Relaxed structures: HfTa2MoC3

Films of HfTa2MoC3 with (11-20) faces were cut to different thicknesses. Each has the bulk's composition, and bare surfaces. Indices refer to the conventional cell of the ordered crystal (R3m). The in-plane lattice was held at the bulk's, and all atoms relaxed.

HfTa2MoC3 (R3m), relaxed in PBEsol:
{"group": "R3m", "cell": {"a": 3.102, "c": 30.603}, "sites": [["C", "3a", 0, 0, 0.0028], ["C", "3a", 0, 0, 0.4956], ["C", "3a", 0, 0, 0.9196], ["Hf", "3a", 0, 0, 0.2064], ["Mo", "3a", 0, 0, 0.6272], ["Ta", "3a", 0, 0, 0.3754], ["Ta", "3a", 0, 0, 0.7879]]}

The (11-20) surface of HfTa2MoC3 (R3m), 4.7 Å film, relaxed in r2SCAN:
21
Lattice="10.4188 0.0005 0 -0.9346 5.3226 0 0 0 16.1023" pbc="T T F"
C -0.272 2.665 6.459
Hf 5.764 3.742 6.494
C 4.099 5.256 6.475
C 7.465 2.345 6.556
Ta 3.578 1.32 6.689
Mo 9.036 1.07 6.777
Ta 0.574 4.485 6.754
C 0.059 0.002 8.051
Hf 6.303 1.093 8.051
Ta 1.018 1.915 8.051
C 4.68 2.641 8.051
Mo 8.399 3.469 8.051
Ta 3.138 4.179 8.051
C 6.833 4.792 8.051
Mo 9.036 1.07 9.325
Ta 0.574 4.485 9.348
Ta 3.578 1.32 9.413
C 7.465 2.345 9.546
C -0.272 2.665 9.644
Hf 5.764 3.742 9.608
C 4.099 5.256 9.628

The (11-20) surface of HfTa2MoC3 (R3m), 4.7 Å film, relaxed in PBEsol:
21
Lattice="10.3571 0.0001 0 -0.9292 5.2923 0 0 0 16.1023" pbc="T T F"
C -0.316 2.652 6.506
Hf 5.755 3.731 6.498
C 4.066 5.235 6.497
C 7.455 2.311 6.553
Ta 3.578 1.36 6.68
Ta 0.528 4.479 6.722
Mo 8.965 0.972 6.756
C 0.049 0.022 8.051
Hf 6.278 1.091 8.051
Ta 0.992 1.902 8.051
C 4.666 2.647 8.051
Mo 8.392 3.429 8.051
Ta 3.098 4.154 8.051
C 6.836 4.785 8.051
Mo 8.965 0.972 9.347
Ta 3.578 1.36 9.422
Ta 0.528 4.479 9.381
C 7.455 2.311 9.549
C -0.316 2.652 9.596
Hf 5.755 3.731 9.604
C 4.066 5.235 9.606

The (11-20) surface of HfTa2MoC3 (R3m), 6.2 Å film, relaxed in r2SCAN:
28
Lattice="10.4188 0.0005 0 -0.9346 5.3226 0 0 0 17.6535" pbc="T T F"
C 7.506 2.296 6.532
C -0.335 2.731 6.517
Hf 5.845 3.774 6.492
C 4.058 5.247 6.498
Ta 3.562 1.336 6.623
Mo 8.952 0.969 6.706
Ta 0.515 4.528 6.66
C 4.651 2.634 7.934
Hf 6.28 1.092 7.994
Ta 0.965 1.93 7.96
Ta 3.119 4.156 8.024
C 6.972 4.885 7.977
C -0.815 5.322 8.042
Mo 8.557 3.44 8.051
Mo 9.025 0.779 9.603
Ta 3.586 1.495 9.63
C -0.348 2.66 9.612
C 7.439 2.224 9.676
Hf 5.813 3.753 9.659
Ta 0.497 4.592 9.693
C 4.184 5.295 9.719
Mo 8.485 3.631 10.947
Ta 0.983 1.867 10.994
Ta 3.095 3.998 11.03
C 0.132 0.069 11.136
C 7.039 4.957 11.121
Hf 6.313 1.112 11.161
C 4.525 2.586 11.155

The (11-20) surface of HfTa2MoC3 (R3m), 6.2 Å film, relaxed in PBEsol:
28
Lattice="10.3571 0.0001 0 -0.9292 5.2923 0 0 0 17.6535" pbc="T T F"
C 7.481 2.282 6.543
C -0.349 2.717 6.524
Hf 5.808 3.738 6.508
C 4.014 5.218 6.506
Ta 3.543 1.368 6.62
Mo 8.925 0.923 6.724
Ta 0.504 4.519 6.666
Hf 6.249 1.081 7.996
Ta 0.958 1.93 7.971
C 4.623 2.622 7.963
Ta 3.098 4.137 8.039
C 6.938 4.849 7.991
C 0.105 0.004 8.062
Mo 8.51 3.404 8.057
Mo 8.974 0.758 9.597
Ta 3.563 1.491 9.615
C -0.36 2.65 9.591
C 7.402 2.203 9.663
Hf 5.784 3.727 9.657
Ta 0.494 4.576 9.683
C 4.159 5.268 9.691
Mo 8.46 3.569 10.93
Ta 0.969 1.873 10.987
Ta 3.078 4.015 11.033
C 0.115 0.071 11.129
Hf 6.273 1.092 11.145
C 4.478 2.572 11.147
C 7.016 4.929 11.111

The (11-20) surface of HfTa2MoC3 (R3m), 7.8 Å film, relaxed in r2SCAN:
35
Lattice="10.4188 0.0005 0 -0.9346 5.3226 0 0 0 19.2046" pbc="T T F"
C 7.549 2.308 6.515
C -0.358 2.724 6.497
Hf 5.884 3.808 6.484
C 4.088 5.268 6.486
Mo 8.989 0.906 6.693
Ta 3.507 1.3 6.739
Ta 0.49 4.521 6.655
C 4.669 2.658 7.908
C 0.066 0.028 8.04
Hf 6.312 1.109 7.981
Ta 0.906 1.987 8.024
Mo 8.543 3.421 8.034
Ta 3.106 4.174 8.011
C 6.982 4.88 8.01
Mo 9.037 0.635 9.602
Ta 3.583 1.448 9.602
C 7.498 2.237 9.602
C -0.371 2.69 9.602
Hf 5.788 3.747 9.602
Ta 0.511 4.653 9.602
C 4.169 5.28 9.602
C 0.066 0.028 11.165
Hf 6.312 1.109 11.223
Ta 0.906 1.987 11.181
Mo 8.543 3.421 11.17
Ta 3.106 4.174 11.194
C 6.982 4.88 11.194
C 4.669 2.658 11.297
Mo 8.989 0.906 12.512
Ta 3.507 1.3 12.466
Ta 0.49 4.521 12.55
C 7.549 2.308 12.69
C -0.358 2.724 12.707
Hf 5.884 3.808 12.721
C 4.088 5.268 12.718

The (11-20) surface of HfTa2MoC3 (R3m), 7.8 Å film, relaxed in PBEsol:
35
Lattice="10.3571 0.0001 0 -0.9292 5.2923 0 0 0 19.2046" pbc="T T F"
C 7.524 2.294 6.524
C -0.384 2.71 6.515
Hf 5.84 3.775 6.506
C 4.056 5.243 6.502
Mo 8.962 0.869 6.71
Ta 3.49 1.325 6.725
Ta 0.486 4.506 6.658
C 4.633 2.641 7.937
Hf 6.282 1.103 7.991
Ta 0.905 1.978 8.031
Ta 3.079 4.159 8.022
C 6.947 4.849 8.021
C 0.065 0.024 8.057
Mo 8.496 3.397 8.051
Mo 8.986 0.623 9.602
Ta 3.564 1.459 9.602
C 7.461 2.216 9.602
C -0.386 2.66 9.602
Hf 5.753 3.724 9.602
Ta 0.498 4.619 9.602
C 4.14 5.259 9.602
C 0.065 0.024 11.148
Hf 6.282 1.103 11.213
Ta 0.905 1.978 11.174
Mo 8.496 3.397 11.154
Ta 3.079 4.159 11.183
C 6.947 4.849 11.183
C 4.633 2.641 11.268
Mo 8.962 0.869 12.495
Ta 3.49 1.325 12.48
Ta 0.486 4.506 12.546
C 7.524 2.294 12.68
C -0.384 2.71 12.69
Hf 5.84 3.775 12.699
C 4.056 5.243 12.702
